Crystal record: Hf3MoCN3 (Amm2)

Hf3MoCN3 was built from Hf3TiCN3 (Amm2; itself made from HfN by substitution) by replacing Ti by Mo.

Our DFT code relaxed the cell in r2SCAN, with our DFT code's soft PAW datasets, plane waves to 500 eV, Gaussian smearing of 0.1 eV. A copy was also relaxed with the hybrid HSE06 (our DFT code), PBEsol (our DFT code) and the hybrid HISS+SOC (our DFT code).

Computing times, on virtual CPUs of a shared AMD EPYC server
Method | k-points | One run
r2SCAN (our DFT code) | 11×7×7 | 78 s on 1 CPU
r2SCAN (VASP) | 11×7×7 | not given
PBEsol (our DFT code) | 11×7×7 | 52 s on 1 CPU
r2SCAN+D3(BJ)-ATM (our DFT code) | 11×7×7 | 64 s on 1 CPU
HSE06 (our DFT code) | 9×6×6 | 1.7 min on 4 CPUs
HISS+SOC (our DFT code) | 9×6×6 | 4.3 min on 16 CPUs
One run is the wall time to compute the 8-atom cell from scratch, at fixed geometry with those k-points, plus any analysis of its bands, orbitals and charges, which differs between methods.

The formation energy's elemental references include diamond-cubic C. HSE06 tends to make a metal's bands too wide and its moments too large, so a GGA is often nearer to measurement. HISS+SOC tends to make a metal's bands too wide and its moments too large, so a GGA is often nearer to measurement. HISS is a doubly range-separated hybrid on PBE, with exact exchange only at middle range. The density of states is a broadened average over interpolated bands, and can be 20% or more from the value at the Fermi level itself. The k-mesh alone can make changes of about 3% in the density of states, so its trend here is hardly resolved.

data_Hf3MoCN3
_symmetry_space_group_name_H-M 'Amm2'
_symmetry_Int_Tables_number 38
_cell_length_a 3.191
_cell_length_b 6.351
_cell_length_c 9.055
_cell_angle_alpha 90
_cell_angle_beta 90
_cell_angle_gamma 90
loop_
_atom_site_label
_atom_site_fract_x
_atom_site_fract_y
_atom_site_fract_z
C1 0 0 0.7545
N1 0 0 0.2462
N2 0.5 0.2452 0.0002
Mo1 0 0 0.5141
Hf1 0 0 0.9922
Hf2 0.5 0.2525 0.2463

Formation energy (eV/atom): r2SCAN gives −1.377, HSE06 gives −1.270, PBEsol gives −1.339
Volume per atom (Å³): r2SCAN gives 11.47, HSE06 gives 11.40, PBEsol gives 11.23, HISS+SOC gives 11.35
Density of states at E_F (states/eV per atom): r2SCAN gives 0.30, HSE06 gives 0.23, PBEsol gives 0.33, HISS+SOC gives 0.17

It has no band gap in r2SCAN, and the states at the Fermi level are mainly Mo d and Hf d. It has none in HSE06 or HISS+SOC either.

At 0 K, the machine-learned potential MACE-MPA-0 finds it unstable, with imaginary vibration in a supercell of 16 atoms (down to 30i cm⁻¹).